Relaxed structures: MnFeSn4

Films of MnFeSn4 with (100) faces were cut to different thicknesses. Each has the bulk's composition, and bare surfaces. The in-plane lattice was held at the bulk's, and all atoms relaxed.

MnFeSn4 (I422), spin-polarized, relaxed in PBEsol:
{"group": "I422", "cell": {"a": 6.462, "c": 5.284}, "sites": [["Fe", "2b", 0, 0, 0.5], ["Mn", "2a", 0, 0, 0], ["Sn", "8j", 0.1632, 0.3368, 0.25]]}

The (100) surface of MnFeSn4 (I422), 6.5 Å film, spin-polarized, relaxed in PBEsol:
12
Lattice="6.4618 0 0 0 5.284 0 0 0 18.3409" pbc="T T F"
Sn 5.1 0.998 6.501
Sn 1.361 4.286 6.501
Mn 3.231 2.642 7.614
Fe 3.231 0 7.912
Sn 1.056 1.362 8.426
Sn 5.406 3.922 8.426
Sn 4.287 1.28 9.915
Sn 2.175 4.004 9.915
Fe 0 2.642 10.429
Mn 0 0 10.726
Sn 1.87 1.644 11.84
Sn 4.592 3.64 11.84

The (100) surface of MnFeSn4 (I422), 9.7 Å film, spin-polarized, relaxed in PBEsol:
18
Lattice="6.4618 0 0 0 5.284 0 0 0 21.5746" pbc="T T F"
Sn 5.119 1.023 6.397
Sn 1.342 4.261 6.397
Mn 3.231 2.642 7.614
Fe 3.231 0 7.823
Sn 1.003 1.338 8.451
Sn 5.459 3.946 8.451
Sn 4.37 1.323 9.753
Sn 2.092 3.961 9.753
Mn 0 0 10.787
Fe 0 2.642 10.787
Sn 2.092 1.323 11.822
Sn 4.37 3.961 11.822
Sn 5.459 1.338 13.123
Sn 1.003 3.946 13.123
Fe 3.231 0 13.752
Mn 3.231 2.642 13.96
Sn 1.342 1.023 15.177
Sn 5.119 4.261 15.177

The (100) surface of MnFeSn4 (I422), 12.9 Å film, spin-polarized, relaxed in PBEsol:
24
Lattice="6.4618 0 0 0 5.284 0 0 0 24.8083" pbc="T T F"
Sn 5.118 0.979 6.383
Sn 1.343 4.304 6.383
Mn 3.231 2.642 7.566
Fe 3.231 0 7.787
Sn 1.022 1.336 8.467
Sn 5.44 3.948 8.467
Sn 4.339 1.306 9.739
Sn 2.123 3.978 9.739
Fe 0 2.642 10.728
Mn 0 0 10.81
Sn 2.172 1.329 11.826
Sn 4.29 3.955 11.826
Sn 5.403 1.313 12.982
Sn 1.059 3.971 12.982
Mn 3.231 2.642 13.999
Fe 3.231 0 14.081
Sn 1.108 1.336 15.069
Sn 5.354 3.948 15.069
Sn 4.253 1.306 16.341
Sn 2.209 3.978 16.341
Fe 0 2.642 17.021
Mn 0 0 17.242
Sn 1.888 1.663 18.425
Sn 4.574 3.621 18.425
